Relaxed structures: CoB

Biaxial strain was applied to CoB in the (001) plane. Positive strain is tensile. The atoms and the rest of the lattice relaxed, so that the only stress is the imposed one.

CoB (Pnma), relaxed in rev-vdW-DF2 (VASP):
{"group": "Pnma", "cell": {"a": 5.133, "b": 3.056, "c": 3.902}, "sites": [["B", "4c", 0.0323, 0.25, 0.6252], ["Co", "4c", 0.1764, 0.25, 0.1272]]}

CoB (Pnma), relaxed in HISS (our DFT code):
{"group": "Pnma", "cell": {"a": 5.0, "b": 3.042, "c": 3.825}, "sites": [["B", "4c", 0.0324, 0.25, 0.627], ["Co", "4c", 0.1786, 0.25, 0.129]]}

CoB (Pnma), -1.6% biaxial strain in the (001) plane, relaxed in r2SCAN (our DFT code):
{"group": "Pnma", "cell": {"a": 5.032, "b": 2.996, "c": 3.935}, "sites": [["B", "4c", 0.0329, 0.25, 0.625], ["Co", "4c", 0.1759, 0.25, 0.1293]]}

CoB (Pnma), -1.6% biaxial strain in the (001) plane, relaxed in PBEsol (our DFT code):
{"group": "Pnma", "cell": {"a": 4.997, "b": 3.002, "c": 3.936}, "sites": [["B", "4c", 0.0334, 0.25, 0.626], ["Co", "4c", 0.1754, 0.25, 0.1298]]}

CoB (Pnma), -1.6% biaxial strain in the (001) plane, relaxed in rev-vdW-DF2 (VASP):
{"group": "Pnma", "cell": {"a": 5.051, "b": 3.007, "c": 3.958}, "sites": [["B", "4c", 0.033, 0.25, 0.625], ["Co", "4c", 0.1751, 0.25, 0.1287]]}

CoB (Pnma), -1.6% biaxial strain in the (001) plane, relaxed in r2SCAN+rVV10 (our DFT code):
{"group": "Pnma", "cell": {"a": 5.016, "b": 2.993, "c": 3.93}, "sites": [["B", "4c", 0.0331, 0.25, 0.6254], ["Co", "4c", 0.1757, 0.25, 0.1294]]}

CoB (Pnma), -1.6% biaxial strain in the (001) plane, relaxed in HSE06 (our DFT code):
{"group": "Pnma", "cell": {"a": 4.968, "b": 3.0, "c": 3.906}, "sites": [["B", "4c", 0.0326, 0.25, 0.6264], ["Co", "4c", 0.1763, 0.25, 0.1298]]}

CoB (Pnma), -1.6% biaxial strain in the (001) plane, relaxed in HISS (our DFT code):
{"group": "Pnma", "cell": {"a": 4.92, "b": 2.993, "c": 3.876}, "sites": [["B", "4c", 0.0327, 0.25, 0.6271], ["Co", "4c", 0.177, 0.25, 0.1305]]}

CoB (Pnma), -0.8% biaxial strain in the (001) plane, relaxed in r2SCAN (our DFT code):
{"group": "Pnma", "cell": {"a": 5.073, "b": 3.02, "c": 3.908}, "sites": [["B", "4c", 0.0326, 0.25, 0.6251], ["Co", "4c", 0.1765, 0.25, 0.1284]]}

CoB (Pnma), -0.8% biaxial strain in the (001) plane, relaxed in PBEsol (our DFT code):
{"group": "Pnma", "cell": {"a": 5.038, "b": 3.026, "c": 3.909}, "sites": [["B", "4c", 0.033, 0.25, 0.6262], ["Co", "4c", 0.1761, 0.25, 0.1292]]}

CoB (Pnma), -0.8% biaxial strain in the (001) plane, relaxed in rev-vdW-DF2 (VASP):
{"group": "Pnma", "cell": {"a": 5.092, "b": 3.031, "c": 3.929}, "sites": [["B", "4c", 0.0327, 0.25, 0.6251], ["Co", "4c", 0.1758, 0.25, 0.1279]]}

CoB (Pnma), -0.8% biaxial strain in the (001) plane, relaxed in r2SCAN+rVV10 (our DFT code):
{"group": "Pnma", "cell": {"a": 5.056, "b": 3.017, "c": 3.903}, "sites": [["B", "4c", 0.0327, 0.25, 0.6255], ["Co", "4c", 0.1763, 0.25, 0.1286]]}

CoB (Pnma), -0.8% biaxial strain in the (001) plane, relaxed in HSE06 (our DFT code):
{"group": "Pnma", "cell": {"a": 5.008, "b": 3.025, "c": 3.879}, "sites": [["B", "4c", 0.0323, 0.25, 0.6264], ["Co", "4c", 0.177, 0.25, 0.1291]]}

CoB (Pnma), -0.8% biaxial strain in the (001) plane, relaxed in HISS (our DFT code):
{"group": "Pnma", "cell": {"a": 4.96, "b": 3.017, "c": 3.85}, "sites": [["B", "4c", 0.0326, 0.25, 0.6271], ["Co", "4c", 0.1778, 0.25, 0.1298]]}

CoB (Pnma), +0.8% biaxial strain in the (001) plane, relaxed in r2SCAN (our DFT code):
{"group": "Pnma", "cell": {"a": 5.154, "b": 3.069, "c": 3.856}, "sites": [["B", "4c", 0.0319, 0.25, 0.6251], ["Co", "4c", 0.1778, 0.25, 0.1267]]}

CoB (Pnma), +0.8% biaxial strain in the (001) plane, relaxed in PBEsol (our DFT code):
{"group": "Pnma", "cell": {"a": 5.119, "b": 3.075, "c": 3.857}, "sites": [["B", "4c", 0.0321, 0.25, 0.6263], ["Co", "4c", 0.1773, 0.25, 0.1278]]}

CoB (Pnma), +0.8% biaxial strain in the (001) plane, relaxed in rev-vdW-DF2 (VASP):
{"group": "Pnma", "cell": {"a": 5.174, "b": 3.08, "c": 3.876}, "sites": [["B", "4c", 0.0318, 0.25, 0.6252], ["Co", "4c", 0.177, 0.25, 0.1264]]}

CoB (Pnma), +0.8% biaxial strain in the (001) plane, relaxed in r2SCAN+rVV10 (our DFT code):
{"group": "Pnma", "cell": {"a": 5.138, "b": 3.066, "c": 3.852}, "sites": [["B", "4c", 0.032, 0.25, 0.6256], ["Co", "4c", 0.1776, 0.25, 0.127]]}

CoB (Pnma), +0.8% biaxial strain in the (001) plane, relaxed in HSE06 (our DFT code):
{"group": "Pnma", "cell": {"a": 5.089, "b": 3.074, "c": 3.829}, "sites": [["B", "4c", 0.0318, 0.25, 0.6262], ["Co", "4c", 0.1784, 0.25, 0.1276]]}

CoB (Pnma), +0.8% biaxial strain in the (001) plane, relaxed in HISS (our DFT code):
{"group": "Pnma", "cell": {"a": 5.04, "b": 3.066, "c": 3.8}, "sites": [["B", "4c", 0.0323, 0.25, 0.6269], ["Co", "4c", 0.1796, 0.25, 0.1282]]}

CoB (Pnma), +1.6% biaxial strain in the (001) plane, relaxed in r2SCAN (our DFT code):
{"group": "Pnma", "cell": {"a": 5.195, "b": 3.093, "c": 3.832}, "sites": [["B", "4c", 0.0315, 0.25, 0.625], ["Co", "4c", 0.1785, 0.25, 0.1257]]}

CoB (Pnma), +1.6% biaxial strain in the (001) plane, relaxed in PBEsol (our DFT code):
{"group": "Pnma", "cell": {"a": 5.16, "b": 3.1, "c": 3.832}, "sites": [["B", "4c", 0.0316, 0.25, 0.6263], ["Co", "4c", 0.178, 0.25, 0.1271]]}

CoB (Pnma), +1.6% biaxial strain in the (001) plane, relaxed in rev-vdW-DF2 (VASP):
{"group": "Pnma", "cell": {"a": 5.215, "b": 3.105, "c": 3.851}, "sites": [["B", "4c", 0.0313, 0.25, 0.6251], ["Co", "4c", 0.1776, 0.25, 0.1256]]}

CoB (Pnma), +1.6% biaxial strain in the (001) plane, relaxed in r2SCAN+rVV10 (our DFT code):
{"group": "Pnma", "cell": {"a": 5.179, "b": 3.09, "c": 3.828}, "sites": [["B", "4c", 0.0316, 0.25, 0.6255], ["Co", "4c", 0.1784, 0.25, 0.1261]]}

CoB (Pnma), +1.6% biaxial strain in the (001) plane, relaxed in HSE06 (our DFT code):
{"group": "Pnma", "cell": {"a": 5.13, "b": 3.098, "c": 3.805}, "sites": [["B", "4c", 0.0315, 0.25, 0.626], ["Co", "4c", 0.1791, 0.25, 0.1267]]}

CoB (Pnma), +1.6% biaxial strain in the (001) plane, relaxed in HISS (our DFT code):
{"group": "Pnma", "cell": {"a": 5.08, "b": 3.09, "c": 3.776}, "sites": [["B", "4c", 0.0325, 0.25, 0.6267], ["Co", "4c", 0.1809, 0.25, 0.127]]}

CoB (Pnma), +1.6% biaxial strain in the (001) plane, other dimensions held, relaxed in r2SCAN (our DFT code):
{"group": "Pnma", "cell": {"a": 5.195, "b": 3.093, "c": 3.882}, "sites": [["B", "4c", 0.0316, 0.25, 0.6244], ["Co", "4c", 0.1781, 0.25, 0.1265]]}

CoB (Pnma), +1.6% biaxial strain in the (001) plane, other dimensions held, relaxed in PBEsol (our DFT code):
{"group": "Pnma", "cell": {"a": 5.16, "b": 3.1, "c": 3.882}, "sites": [["B", "4c", 0.0319, 0.25, 0.6257], ["Co", "4c", 0.1775, 0.25, 0.1276]]}

CoB (Pnma), +1.6% biaxial strain in the (001) plane, other dimensions held, relaxed in rev-vdW-DF2 (VASP):
{"group": "Pnma", "cell": {"a": 5.215, "b": 3.105, "c": 3.902}, "sites": [["B", "4c", 0.0315, 0.25, 0.6245], ["Co", "4c", 0.1771, 0.25, 0.1262]]}

CoB (Pnma), +1.6% biaxial strain in the (001) plane, other dimensions held, relaxed in r2SCAN+rVV10 (our DFT code):
{"group": "Pnma", "cell": {"a": 5.179, "b": 3.09, "c": 3.877}, "sites": [["B", "4c", 0.0318, 0.25, 0.6249], ["Co", "4c", 0.1779, 0.25, 0.1268]]}

CoB (Pnma), +1.6% biaxial strain in the (001) plane, other dimensions held, relaxed in HSE06 (our DFT code):
{"group": "Pnma", "cell": {"a": 5.13, "b": 3.098, "c": 3.853}, "sites": [["B", "4c", 0.0316, 0.25, 0.6254], ["Co", "4c", 0.1788, 0.25, 0.1273]]}

CoB (Pnma), +1.6% biaxial strain in the (001) plane, other dimensions held, relaxed in HISS (our DFT code):
{"group": "Pnma", "cell": {"a": 5.08, "b": 3.09, "c": 3.825}, "sites": [["B", "4c", 0.0324, 0.25, 0.626], ["Co", "4c", 0.1803, 0.25, 0.1277]]}
